Sr3HfGeO7 (I4mm)

This crystal was derived from Sr3HfTiO7 (I4mm; itself made from Sr3Ti2O7 by substitution) by replacing Ti by Ge.

Structure relaxed by r2SCAN in the program VASP. Relaxed separately: PBEsol (VASP) and the machine-learned potential MACE-MPA-0+D3(BJ).

Computing times, on virtual CPUs of a shared Intel Xeon server
Method | k-points | One run
r2SCAN (VASP) | 6×6×6 | 4 min on 2 CPUs
PBEsol (VASP) | 6×6×6 | 3.4 min on 1 CPU
revTPSS (VASP) | 6×6×6 | 4 min on 2 CPUs
MACE-MPA-0+D3(BJ) | n/a | under 1 s on 1 CPU
One run is the wall time to compute the 12-atom cell from scratch, at fixed geometry with those k-points, plus any analysis of its bands, orbitals and charges, which differs between methods.

A machine-learned potential finds that this structure, once disturbed, distorts and gains at least 13 meV per atom.

data_Sr3HfGeO7
_symmetry_space_group_name_H-M 'I4mm'
_symmetry_Int_Tables_number 107
_cell_length_a 4.006
_cell_length_b 4.006
_cell_length_c 20.231
_cell_angle_alpha 90
_cell_angle_beta 90
_cell_angle_gamma 90
loop_
_atom_site_label
_atom_site_fract_x
_atom_site_fract_y
_atom_site_fract_z
O1 0 0.5 0.0964
O2 0 0 0.1897
O3 0 0 0.0075
O4 0 0.5 0.4043
O5 0 0 0.8013
Ge1 0 0 0.0985
Sr1 0 0 0.6802
Sr2 0 0 0.5071
Sr3 0 0 0.311
Hf1 0 0 0.9034

Property | r2SCAN | PBEsol | MACE-MPA-0+D3(BJ)
Band gap (eV) | 3.33 | 2.72 | n/a
Formation energy (eV/atom) | −3.100 | −2.917 | −3.055
Volume per atom (Å³) | 13.53 | 13.42 | 13.61
Bulk modulus (GPa) | n/a | n/a | 141
Harmonic-mean electron mass (m_e) | 0.537 | 0.518 | n/a
Harmonic-mean hole mass (m_e) | n/a | 1.45 | n/a

In r2SCAN the gap is indirect; the valence edge is mainly O p; the conduction edge is mainly Ge s and O p.

At 0 K, MACE-MPA-0+D3(BJ) finds it unstable, with imaginary vibration in a supercell of 48 atoms (down to 175i cm⁻¹).